Tetragonal AgZnNbO4 from first principles

AgZnNbO4 was modelled from AgZnVO4 (I-4) by replacing V by Nb.

Method
VASP relaxed the cell in HSE06, with PBE PAW potentials (O, Zn, Nb_sv, Ag), a 520 eV cutoff, Gaussian smearing of 0.02 eV, 25% exact exchange screened at 0.2 1/Å, and energies, forces and stresses corrected to twice the k-points along each axis by r2SCAN's change. That geometry also served for RPA@r2SCAN (VASP). A copy was also relaxed with r2SCAN (VASP).

Computing times, on virtual CPUs of a shared Intel Xeon server
Method | k-points | One run
HSE06 (VASP) | 3×3×3 | 6.9 min on 4 CPUs
r2SCAN (VASP) | 7×7×7 | 5.9 min on 2 CPUs
LAK (VASP) | 7×7×7 | 11 min on 1 CPU
MS-B86bl (VASP) | 7×7×7 | 5 min on 6 CPUs
r2SCAN50 (VASP) | 4×4×4 | 8.5 min on 16 CPUs
RPA@r2SCAN (VASP) | n/a | 82 min on 16 CPUs
HSE06+BSE (VASP) | 7×7×7 | 43 min on 16 CPUs
One run is the wall time to compute the 7-atom cell from scratch, at fixed geometry with those k-points, plus any analysis of its bands, orbitals and charges, which differs between methods. Semilocal runs correct the energies, forces and stresses of HSE06 (VASP) for a coarse k-mesh, and a single run's time leaves them out. The time of a method with +BSE in its name includes its semilocal bands and screening, but not the run whose gap it borrows. The RPA's time for a cell covers about twenty starts of its program, on the primitive cell and several k-meshes, which count as one run.

The RPA's numerical error is about 5 meV per atom in a crystal with a clear gap and 15 in one without, or at times three times that, so it doesn't resolve smaller differences. The HSE06 k-mesh is coarse, which can put its gap about 0.05 eV off.

Structure
The crystal is tetragonal, I-4 (No. 82), with a = 5.224 Å, c = 8.684 Å. Its sites are O 8g (0.337, 0.233, 0.125); Nb 2d (1/2, 0, 1/4); Zn 2b (0, 0, 1/2); Ag 2a (0, 0, 0). Nb has 4 O at 1.84 Å; Zn has 4 O at 1.96 Å; Ag has 4 O at 2.40 Å.

Properties
Band gap (eV): HSE06 gives 3.72, r2SCAN gives 2.43
Formation energy (eV/atom): HSE06 gives −1.825, r2SCAN gives −1.891, RPA@r2SCAN gives −1.783
Volume per atom (Å³): HSE06 gives 16.93, r2SCAN gives 16.47
Harmonic-mean electron mass (m_e): r2SCAN gives 0.615

In HSE06 the gap is indirect; the conduction edge is mainly Ag s and O s. r2SCAN50 typically makes a semiconductor's gap 2.2 eV too wide. The hybrid r2SCAN50 in the program VASP disagrees on the band gap, giving 6.97 eV. Excitons were added by the Bethe-Salpeter equation (HSE06+BSE, in VASP), on r2SCAN bands moved rigidly to the gap of HSE06. In tests, such excitons' binding energies lay 10 to 90% above those of published calculations. The ions are held still. In a polar crystal their screening weakens the real binding, at times severalfold if it is well under 1 eV. The equation's k-mesh and limited bands can put its refractive index 5% off, or 10% near the absorption edge. HSE06's gap is often 1 to 3 eV too narrow in a wide-gap crystal, and about 1 eV in a thin film, which puts the excitons too low by as much, and an index up to 15% too high. In HSE06+BSE, the lowest direct exciton's binding energy is 0.94 eV, the lowest bright exciton's energy is 3.35 eV and the mean refractive index at 589 nm is 1.96. The binding energy counts from the smallest direct gap, and that exciton is bright.

Stability
At 0 K, the machine-learned potential CHGNet 0.3.0 finds no imaginary vibration in a supercell of 56 atoms.